Computed properties of Ga8Te4SeS3 (P3m1)

This crystal was built from Ga2TeSe (P-6m2; itself made from InSe by substitution) by replacing 75% of the Se by S in an ordered pattern. Its cell repeats the parent's along one axis only, so it is a superlattice, whose gap and energy can be far from those of a well-mixed alloy.

The geometry is from PBE+D3(BJ) (VASP, 450 eV cutoff) under symmetry constraints. Single-point runs followed with r2SCAN+D3(BJ) (GPAW). Values from the machine-learned potential PET-OMat-S+D3(BJ) follow a separate relaxation.

Computing times, on virtual CPUs of a shared server
Method | k-points | One run
PBE+D3(BJ) (VASP) | 8×8×1 | not given
r2SCAN+D3(BJ) (GPAW) | 8×8×1 | 4.2 min on 2 CPUs
PET-OMat-S+D3(BJ) | n/a | under 1 s on 1 CPU
One run is the wall time to compute the 16-atom cell from scratch, at fixed geometry with those k-points, plus any analysis of its bands, orbitals and charges, which differs between methods.

Spin-orbit coupling is left out of the properties listed below, though the crystal holds Te. The formation energy's elemental references include the S8 molecule.

Method | Band gap (eV) | Formation energy (eV/atom) | Volume per atom (Å³) | Bulk modulus (GPa)
PBE+D3(BJ) | 0.05 | −0.432 | 26.04 | n/a
PET-OMat-S+D3(BJ) | n/a | −0.437 | 26.05 | 30
r2SCAN+D3(BJ) | 0.34 | n/a | n/a | n/a

The PBE+D3(BJ) gap is so narrow that the bands may be crossed or inverted.

At 0 K, PET-OMat-S+D3(BJ) finds no imaginary vibration in a supercell of 64 atoms.

The crystal is trigonal (P3m1). Its primitive cell in extended XYZ format, in Å:
16
Lattice="3.8719 0 0 -1.936 3.3532 0 0 0 32.0909" pbc="T T T"
Ga 0 0 1.135
Ga 0 0 17.294
Ga 0 2.235 9.309
Ga 0 2.235 25.239
Ga 0 2.235 6.882
Ga 0 2.235 22.812
Ga 0 0 14.834
Ga 0 0 30.772
S 0 2.235 13.884
S 0 2.235 29.823
S 0 2.235 18.243
Se 0 2.235 2.267
Te 0 0 5.505
Te 0 0 21.436
Te 0 0 10.682
Te 0 0 26.612